Relaxed structures: GaB3As3Sb

In GaB3As3Sb, one B atom in 12 (site 2 of 3) was replaced by Zn, Ge or Sn. All runs used one cell of 32 atoms, in which the atoms and the lattice relaxed.

Zn substituting for B (site 2 of 3) in GaB3As3Sb (Pmm2), 1 in 12, relaxed in PBEsol (VASP):
{"group": "Fmm2", "cell": {"a": 7.134, "b": 14.564, "c": 21.129}, "sites": [["As", "8b", 0.25, 0.25, 0.4549], ["As", "8c", 0, 0.1199, 0.7998], ["As", "8c", 0, 0.1251, 0.0617], ["As", "8c", 0, 0.1263, 0.5616], ["As", "8c", 0, 0.1455, 0.3075], ["As", "8d", 0.2484, 0, 0.4503], ["B", "4a", 0, 0, 0.0055], ["B", "4a", 0, 0, 0.5064], ["B", "4a", 0, 0, 0.7469], ["B", "8c", 0, 0.2418, 0.7477], ["B", "8c", 0, 0.2489, 0.5081], ["B", "16e", 0.2483, 0.1257, 0.6162], ["Ga", "16e", 0.2453, 0.129, 0.879], ["Sb", "8b", 0.25, 0.25, 0.1815], ["Sb", "8d", 0.2448, 0, 0.6775], ["Zn", "4a", 0, 0, 0.2589]]}

Ge substituting for B (site 2 of 3) in GaB3As3Sb (Pmm2), 1 in 12, relaxed in PBEsol (VASP):
{"group": "Fmm2", "cell": {"a": 7.221, "b": 14.73, "c": 20.82}, "sites": [["As", "8b", 0.25, 0.25, 0.4551], ["As", "8c", 0, 0.118, 0.7992], ["As", "8c", 0, 0.125, 0.0608], ["As", "8c", 0, 0.1252, 0.5621], ["As", "8c", 0, 0.1556, 0.3107], ["As", "8d", 0.2469, 0, 0.4499], ["B", "4a", 0, 0, 0.0049], ["B", "4a", 0, 0, 0.5069], ["B", "4a", 0, 0, 0.7441], ["B", "8c", 0, 0.2385, 0.7457], ["B", "8c", 0, 0.248, 0.5087], ["B", "16e", 0.2482, 0.1258, 0.1162], ["Ga", "16e", 0.2412, 0.1289, 0.8789], ["Ge", "4a", 0, 0, 0.2624], ["Sb", "8b", 0.25, 0.25, 0.181], ["Sb", "8d", 0.2424, 0, 0.6775]]}

Sn substituting for B (site 2 of 3) in GaB3As3Sb (Pmm2), 1 in 12, relaxed in PBEsol (VASP):
{"group": "Fmm2", "cell": {"a": 7.217, "b": 14.809, "c": 20.921}, "sites": [["As", "8b", 0.25, 0.25, 0.4563], ["As", "8c", 0, 0.1157, 0.7969], ["As", "8c", 0, 0.1247, 0.5618], ["As", "8c", 0, 0.1251, 0.0601], ["As", "8c", 0, 0.1686, 0.3152], ["As", "8d", 0.2467, 0, 0.4488], ["B", "4a", 0, 0, 0.004], ["B", "4a", 0, 0, 0.5062], ["B", "4a", 0, 0, 0.7413], ["B", "8c", 0, 0.2359, 0.7442], ["B", "8c", 0, 0.2469, 0.5094], ["B", "16e", 0.2478, 0.1257, 0.1156], ["Ga", "16e", 0.2363, 0.1305, 0.879], ["Sb", "8b", 0.25, 0.25, 0.1799], ["Sb", "8d", 0.244, 0, 0.6762], ["Sn", "4a", 0, 0, 0.2723]]}
